Relaxed structures: GaVCGe

In GaVCGe, every V atom was replaced by Nb or Ta. Each began in the structure of GaVCGe, and the atoms and the lattice relaxed within its symmetry.

GaNbCGe (R3m), held on the lattice of GaVCGe, relaxed in PBE (VASP):
{"group": "R3m", "cell": {"a": 3.207, "c": 21.017}, "sites": [["C", "3a", 0, 0, 0.8818], ["Ga", "3a", 0, 0, 0.9728], ["Ge", "3a", 0, 0, 0.3872], ["Nb", "3a", 0, 0, 0.5081]]}
